Relaxed structures: WSTe

A second layer was laid on a sheet of WSTe, in different stackings. The atoms and the in-plane lattice relaxed, and the threefold axis kept the layers from sliding.

A sheet of WSTe, relaxed in r2SCAN+D3(BJ) (VASP):
3
Lattice="-1.6743 -2.8999 0 3.3486 0 0 0 0 16.4145" pbc="T T F"
S 0 -1.933 6.518
W 1.674 -0.967 7.993
Te 0 -1.933 9.888

A sheet of WSTe, two layers, parallel, S over Te, relaxed in r2SCAN+D3(BJ) (VASP):
6
Lattice="-1.6728 -2.8974 0 3.3456 0 0 0 0 23.4867" pbc="T T F"
S 0 0 6.439
W 0 -1.932 7.914
Te 0 0 9.811
S 0 0 13.673
W 0 -1.932 15.147
Te 0 0 17.043

A sheet of WSTe, two layers, parallel, S over W, relaxed in r2SCAN+D3(BJ) (VASP):
6
Lattice="-1.6737 -2.8989 0 3.3474 0 0 0 0 22.7867" pbc="T T F"
S 0 0 6.393
W 0 -1.933 7.867
Te 0 0 9.763
S 0 -1.933 13.021
W 1.674 -0.966 14.494
Te 0 -1.933 16.39

A sheet of WSTe, two layers, turned 180°, S over W, relaxed in r2SCAN+D3(BJ) (VASP):
6
Lattice="-1.6728 -2.8974 0 3.3456 0 0 0 0 22.7867" pbc="T T F"
S 0 0 6.375
W 0 -1.932 7.85
Te 0 0 9.748
S 0 -1.932 13.036
W 0 0 14.512
Te 0 -1.932 16.407

A sheet of WSTe, two layers, turned 180°, S over a hollow, relaxed in r2SCAN+D3(BJ) (VASP):
6
Lattice="-1.674 -2.8994 0 3.348 0 0 0 0 22.7867" pbc="T T F"
S 0 0 6.325
W 0 -1.933 7.799
Te 0 0 9.694
S 1.674 -0.966 13.09
W 0 -1.933 14.563
Te 1.674 -0.966 16.458
